Relaxed structures: YPtZn

Shear strain was applied to YPtZn between [001] and [100]. The strain is the decrease of the right angle between them, in hundredths of a radian. Only the atoms relaxed in the strained cells.

YPtZn (I4mm), +0.75% shear strain between [001] and [100], relaxed in PBEsol (GPAW):
{"group": "Cm", "cell": {"a": 9.683, "b": 3.508, "c": 3.508, "beta": 110.81}, "sites": [["Pt", "2a", 0.3222, 0, 0.3237], ["Y", "2a", 0.4947, 0.5, 0.9949], ["Zn", "2a", 0.1831, 0.5, 0.6815]]}

YPtZn (I4mm), +1.5% shear strain between [001] and [100], relaxed in PBEsol (GPAW):
{"group": "Cm", "cell": {"a": 9.658, "b": 3.508, "c": 3.508, "beta": 110.43}, "sites": [["Pt", "2a", 0.3222, 0, 0.3252], ["Y", "2a", 0.4947, 0.5, 0.9951], ["Zn", "2a", 0.1831, 0.5, 0.6797]]}

YPtZn (I4mm), +2.25% shear strain between [001] and [100], relaxed in PBEsol (GPAW):
{"group": "Cm", "cell": {"a": 9.634, "b": 3.508, "c": 3.508, "beta": 110.06}, "sites": [["Pt", "2a", 0.3223, 0, 0.3268], ["Y", "2a", 0.4946, 0.5, 0.9953], ["Zn", "2a", 0.183, 0.5, 0.6779]]}
